Relaxed structures: CdZn5S2Se4

In CdZn5S2Se4, one Se atom in 12 (site 1 of 4) was replaced by P or Cl. All runs used one cell of 36 atoms, in which the atoms and the lattice relaxed.

CdZn5S2Se4 (P3m1), relaxed in r2SCAN (VASP):
{"group": "P3m1", "cell": {"a": 3.995, "c": 19.632}, "sites": [["Cd", "1b", "1/3", "2/3", 0.329], ["S", "1b", "1/3", "2/3", 0.9586], ["S", "1c", "2/3", "1/3", 0.2789], ["Se", "1a", 0, 0, 0.1184], ["Se", "1a", 0, 0, 0.6307], ["Se", "1b", "1/3", "2/3", 0.4637], ["Se", "1c", "2/3", "1/3", 0.7975], ["Zn", "1a", 0, 0, 0.506], ["Zn", "1a", 0, 0, 0.9934], ["Zn", "1b", "1/3", "2/3", 0.8399], ["Zn", "1c", "2/3", "1/3", 0.1607], ["Zn", "1c", "2/3", "1/3", 0.673]]}

CdZn5S2Se4 (P3m1), relaxed in PBEsol (VASP):
{"group": "P3m1", "cell": {"a": 3.973, "c": 19.517}, "sites": [["Cd", "1c", "2/3", "1/3", 0.6712], ["S", "1b", "1/3", "2/3", 0.7208], ["S", "1c", "2/3", "1/3", 0.041], ["Se", "1a", 0, 0, 0.3695], ["Se", "1a", 0, 0, 0.8814], ["Se", "1b", "1/3", "2/3", 0.2025], ["Se", "1c", "2/3", "1/3", 0.5367], ["Zn", "1a", 0, 0, 0.0065], ["Zn", "1a", 0, 0, 0.4942], ["Zn", "1b", "1/3", "2/3", 0.3272], ["Zn", "1b", "1/3", "2/3", 0.8391], ["Zn", "1c", "2/3", "1/3", 0.1599]]}

CdZn5S2Se4 (P3m1), relaxed in SG4 (VASP):
{"group": "P3m1", "cell": {"a": 3.972, "c": 19.511}, "sites": [["Cd", "1b", "1/3", "2/3", 0.6712], ["S", "1b", "1/3", "2/3", 0.041], ["S", "1c", "2/3", "1/3", 0.7209], ["Se", "1a", 0, 0, 0.3694], ["Se", "1a", 0, 0, 0.8815], ["Se", "1b", "1/3", "2/3", 0.5367], ["Se", "1c", "2/3", "1/3", 0.2024], ["Zn", "1a", 0, 0, 0.0067], ["Zn", "1a", 0, 0, 0.4941], ["Zn", "1b", "1/3", "2/3", 0.1598], ["Zn", "1c", "2/3", "1/3", 0.3271], ["Zn", "1c", "2/3", "1/3", 0.8392]]}

P substituting for Se (site 1 of 4) in CdZn5S2Se4 (P3m1), 1 in 12, relaxed in r2SCAN (VASP):
{"group": "P31m", "cell": {"a": 6.899, "c": 19.593}, "sites": [["Cd", "3c", 0, 0.3333, 0.3293], ["P", "1a", 0, 0, 0.7971], ["S", "1a", 0, 0, 0.2785], ["S", "2b", "1/3", "2/3", 0.2786], ["S", "3c", 0, 0.3336, 0.9579], ["Se", "2b", "1/3", "2/3", 0.7985], ["Se", "3c", 0, 0.3333, 0.4641], ["Se", "3c", 0, 0.6665, 0.1178], ["Se", "3c", 0, 0.6682, 0.6315], ["Zn", "1a", 0, 0, 0.1598], ["Zn", "1a", 0, 0, 0.6797], ["Zn", "2b", "1/3", "2/3", 0.16], ["Zn", "2b", "1/3", "2/3", 0.6739], ["Zn", "3c", 0, 0.3151, 0.8376], ["Zn", "3c", 0, 0.6667, 0.5073], ["Zn", "3c", 0, 0.6669, 0.9922]]}

P substituting for Se (site 1 of 4) in CdZn5S2Se4 (P3m1), 1 in 12, relaxed in PBEsol (VASP):
{"group": "P31m", "cell": {"a": 6.862, "c": 19.465}, "sites": [["Cd", "3c", 0, 0.6667, 0.6708], ["P", "1a", 0, 0, 0.2028], ["S", "1a", 0, 0, 0.7211], ["S", "2b", "1/3", "2/3", 0.7211], ["S", "3c", 0, 0.6661, 0.042], ["Se", "2b", "1/3", "2/3", 0.2011], ["Se", "3c", 0, 0.3316, 0.3686], ["Se", "3c", 0, 0.3334, 0.8821], ["Se", "3c", 0, 0.6666, 0.5363], ["Zn", "1a", 0, 0, 0.3205], ["Zn", "1a", 0, 0, 0.8398], ["Zn", "2b", "1/3", "2/3", 0.3259], ["Zn", "2b", "1/3", "2/3", 0.8398], ["Zn", "3c", 0, 0.3325, 0.0081], ["Zn", "3c", 0, 0.3332, 0.4931], ["Zn", "3c", 0, 0.6845, 0.1624]]}

P substituting for Se (site 1 of 4) in CdZn5S2Se4 (P3m1), 1 in 12, relaxed in SG4 (VASP):
{"group": "P31m", "cell": {"a": 6.857, "c": 19.457}, "sites": [["Cd", "3c", 0, 0.6666, 0.6709], ["P", "1a", 0, 0, 0.2026], ["S", "1a", 0, 0, 0.7212], ["S", "2b", "1/3", "2/3", 0.7212], ["S", "3c", 0, 0.666, 0.0419], ["Se", "2b", "1/3", "2/3", 0.201], ["Se", "3c", 0, 0.3315, 0.3684], ["Se", "3c", 0, 0.3334, 0.8823], ["Se", "3c", 0, 0.6666, 0.5363], ["Zn", "1a", 0, 0, 0.3203], ["Zn", "1a", 0, 0, 0.84], ["Zn", "2b", "1/3", "2/3", 0.3257], ["Zn", "2b", "1/3", "2/3", 0.8399], ["Zn", "3c", 0, 0.3324, 0.0084], ["Zn", "3c", 0, 0.3332, 0.4929], ["Zn", "3c", 0, 0.6845, 0.1623]]}

Cl substituting for Se (site 1 of 4) in CdZn5S2Se4 (P3m1), 1 in 12, relaxed in r2SCAN (VASP):
{"group": "P31m", "cell": {"a": 6.971, "c": 19.594}, "sites": [["Cd", "3c", 0, 0.3332, 0.3285], ["Cl", "1a", 0, 0, 0.7996], ["S", "1a", 0, 0, 0.2792], ["S", "2b", "1/3", "2/3", 0.2794], ["S", "3c", 0, 0.3313, 0.9595], ["Se", "2b", "1/3", "2/3", 0.7965], ["Se", "3c", 0, 0.3332, 0.4642], ["Se", "3c", 0, 0.6651, 0.6317], ["Se", "3c", 0, 0.6665, 0.119], ["Zn", "1a", 0, 0, 0.1609], ["Zn", "1a", 0, 0, 0.6624], ["Zn", "2b", "1/3", "2/3", 0.161], ["Zn", "2b", "1/3", "2/3", 0.6701], ["Zn", "3c", 0, 0.3513, 0.843], ["Zn", "3c", 0, 0.666, 0.9942], ["Zn", "3c", 0, 0.6667, 0.5045]]}

Cl substituting for Se (site 1 of 4) in CdZn5S2Se4 (P3m1), 1 in 12, relaxed in PBEsol (VASP):
{"group": "P31m", "cell": {"a": 6.934, "c": 19.473}, "sites": [["Cd", "3c", 0, 0.333, 0.3284], ["Cl", "1a", 0, 0, 0.7998], ["S", "1a", 0, 0, 0.2795], ["S", "2b", "1/3", "2/3", 0.2799], ["S", "3c", 0, 0.3309, 0.96], ["Se", "2b", "1/3", "2/3", 0.7966], ["Se", "3c", 0, 0.333, 0.4638], ["Se", "3c", 0, 0.6647, 0.6313], ["Se", "3c", 0, 0.6662, 0.1193], ["Zn", "1a", 0, 0, 0.1609], ["Zn", "1a", 0, 0, 0.6624], ["Zn", "2b", "1/3", "2/3", 0.1613], ["Zn", "2b", "1/3", "2/3", 0.67], ["Zn", "3c", 0, 0.3487, 0.843], ["Zn", "3c", 0, 0.6649, 0.9942], ["Zn", "3c", 0, 0.6664, 0.5041]]}

Cl substituting for Se (site 1 of 4) in CdZn5S2Se4 (P3m1), 1 in 12, relaxed in SG4 (VASP):
{"group": "P31m", "cell": {"a": 6.933, "c": 19.463}, "sites": [["Cd", "3c", 0, 0.3329, 0.3284], ["Cl", "1a", 0, 0, 0.7999], ["S", "1a", 0, 0, 0.2793], ["S", "2b", "1/3", "2/3", 0.2798], ["S", "3c", 0, 0.3308, 0.9601], ["Se", "2b", "1/3", "2/3", 0.7966], ["Se", "3c", 0, 0.333, 0.4639], ["Se", "3c", 0, 0.6646, 0.6314], ["Se", "3c", 0, 0.6662, 0.1192], ["Zn", "1a", 0, 0, 0.1607], ["Zn", "1a", 0, 0, 0.6621], ["Zn", "2b", "1/3", "2/3", 0.1613], ["Zn", "2b", "1/3", "2/3", 0.67], ["Zn", "3c", 0, 0.3486, 0.8431], ["Zn", "3c", 0, 0.6649, 0.994], ["Zn", "3c", 0, 0.6663, 0.5041]]}
